Relaxed structures: Ti5MnPt6

Films of Ti5MnPt6 with (001) faces were cut to different thicknesses. Each has the bulk's composition, and bare surfaces. Indices refer to the conventional cell of the ordered crystal (Immm). On the tetragonal axes of the simpler crystal in which Ti and Mn aren't told apart, (001) is of the type {110}. The in-plane lattice was held at the bulk's, and all atoms relaxed.

Ti5MnPt6 (Immm), spin-polarized, relaxed in PBEsol:
{"group": "Immm", "cell": {"a": 3.897, "b": 7.702, "c": 11.758}, "sites": [["Mn", "2d", 0, 0.5, 0], ["Pt", "4h", 0, 0.2518, 0.5], ["Pt", "8l", 0, 0.2512, 0.1662], ["Ti", "2a", 0, 0, 0], ["Ti", "4i", 0, 0, 0.3417], ["Ti", "4j", 0, 0.5, 0.3325]]}

The (001) surface of Ti5MnPt6 (Immm), 5.9 Å film, spin-polarized, relaxed in r2SCAN (doubtful):
12
Lattice="3.9794 0 0 0 7.6925 0 0 0 16.9457" pbc="T T F"
Ti 0 3.846 6.372
Ti 0 0 6.482
Pt 1.99 1.967 6.564
Pt 1.99 5.725 6.564
Mn 1.99 0 8.473
Pt 0 1.935 8.473
Ti 1.99 3.846 8.473
Pt 0 5.757 8.473
Pt 1.99 1.967 10.382
Pt 1.99 5.725 10.382
Ti 0 0 10.463
Ti 0 3.846 10.574

The (001) surface of Ti5MnPt6 (Immm), 5.9 Å film, spin-polarized, relaxed in PBEsol (doubtful):
12
Lattice="3.8969 0 0 0 7.7025 0 0 0 16.9457" pbc="T T F"
Ti 0 3.851 6.364
Ti 0 0 6.642
Pt 1.948 1.968 6.597
Pt 1.948 5.735 6.597
Mn 1.948 0 8.473
Pt 0 1.946 8.473
Ti 1.948 3.851 8.473
Pt 0 5.756 8.473
Ti 0 0 10.304
Pt 1.948 1.968 10.348
Pt 1.948 5.735 10.348
Ti 0 3.851 10.581

The (001) surface of Ti5MnPt6 (Immm), 11.8 Å film, spin-polarized, relaxed in r2SCAN (doubtful):
24
Lattice="3.9794 0 0 0 7.6925 0 0 0 22.8269" pbc="T T F"
Ti 0 0 6.317
Ti 0 3.846 6.271
Pt 1.99 1.848 6.506
Pt 1.99 5.844 6.506
Ti 1.99 3.846 8.327
Mn 1.99 0 8.4
Pt 0 1.897 8.429
Pt 0 5.796 8.429
Ti 0 3.846 10.343
Pt 1.99 1.908 10.431
Pt 1.99 5.784 10.431
Ti 0 0 10.452
Pt 0 1.938 12.396
Ti 1.99 3.846 12.375
Pt 0 5.754 12.396
Ti 1.99 0 12.484
Pt 1.99 1.949 14.398
Mn 0 3.846 14.427
Pt 1.99 5.743 14.398
Ti 0 0 14.5
Pt 0 1.998 16.321
Pt 0 5.695 16.321
Ti 1.99 3.846 16.51
Ti 1.99 0 16.555

The (001) surface of Ti5MnPt6 (Immm), 11.8 Å film, spin-polarized, relaxed in PBEsol:
24
Lattice="3.8969 0 0 0 7.7025 0 0 0 22.8269" pbc="T T F"
Ti 0 3.851 6.341
Ti 0 0 6.622
Pt 1.948 1.944 6.609
Pt 1.948 5.758 6.609
Mn 1.948 0 8.431
Ti 1.948 3.851 8.413
Pt 0 1.94 8.498
Pt 0 5.763 8.498
Ti 0 0 10.303
Pt 1.948 1.93 10.435
Ti 0 3.851 10.431
Pt 1.948 5.773 10.435
Ti 1.948 0 12.396
Pt 0 1.922 12.391
Pt 0 5.781 12.391
Ti 1.948 3.851 12.524
Pt 1.948 1.911 14.329
Pt 1.948 5.791 14.329
Ti 0 0 14.414
Mn 0 3.851 14.395
Pt 0 1.907 16.218
Ti 1.948 3.851 16.205
Pt 0 5.795 16.218
Ti 1.948 0 16.486

The (001) surface of Ti5MnPt6 (Immm), 17.6 Å film, spin-polarized, relaxed in r2SCAN (doubtful):
36
Lattice="3.9794 0 0 0 7.6925 0 0 0 28.7081" pbc="T T F"
Ti 0 3.846 6.219
Ti 0 0 6.282
Pt 1.99 1.874 6.457
Pt 1.99 5.819 6.457
Mn 1.99 0 8.333
Ti 1.99 3.846 8.284
Pt 0 1.892 8.38
Pt 0 5.801 8.38
Ti 0 3.846 10.286
Ti 0 0 10.369
Pt 1.99 1.901 10.38
Pt 1.99 5.791 10.38
Ti 1.99 3.846 12.296
Ti 1.99 0 12.408
Pt 0 1.936 12.351
Pt 0 5.756 12.351
Ti 0 0 14.354
Pt 1.99 1.96 14.354
Mn 0 3.846 14.354
Pt 1.99 5.732 14.354
Ti 1.99 0 16.3
Pt 0 1.936 16.357
Ti 1.99 3.846 16.412
Pt 0 5.756 16.357
Ti 0 0 18.339
Pt 1.99 1.901 18.328
Pt 1.99 5.791 18.328
Ti 0 3.846 18.422
Pt 0 1.892 20.328
Pt 0 5.801 20.328
Mn 1.99 0 20.375
Ti 1.99 3.846 20.424
Pt 1.99 1.874 22.251
Pt 1.99 5.819 22.251
Ti 0 0 22.426
Ti 0 3.846 22.489

The (001) surface of Ti5MnPt6 (Immm), 17.6 Å film, spin-polarized, relaxed in PBEsol:
36
Lattice="3.8969 0 0 0 7.7025 0 0 0 28.7081" pbc="T T F"
Ti 0 3.851 6.326
Ti 0 0 6.616
Pt 1.948 1.938 6.604
Pt 1.948 5.764 6.604
Mn 1.948 0 8.437
Ti 1.948 3.851 8.398
Pt 0 1.938 8.498
Pt 0 5.764 8.498
Ti 0 0 10.308
Pt 1.948 1.934 10.435
Ti 0 3.851 10.431
Pt 1.948 5.769 10.435
Ti 1.948 0 12.378
Pt 0 1.934 12.397
Pt 0 5.768 12.397
Ti 1.948 3.851 12.516
Ti 0 0 14.354
Pt 1.948 1.906 14.354
Mn 0 3.851 14.354
Pt 1.948 5.796 14.354
Ti 1.948 3.851 16.192
Ti 1.948 0 16.33
Pt 0 1.934 16.311
Pt 0 5.768 16.311
Pt 1.948 1.934 18.273
Ti 0 3.851 18.277
Pt 1.948 5.769 18.273
Ti 0 0 18.4
Pt 0 1.938 20.21
Pt 0 5.764 20.21
Mn 1.948 0 20.271
Ti 1.948 3.851 20.31
Ti 0 0 22.092
Pt 1.948 1.938 22.104
Pt 1.948 5.764 22.104
Ti 0 3.851 22.382
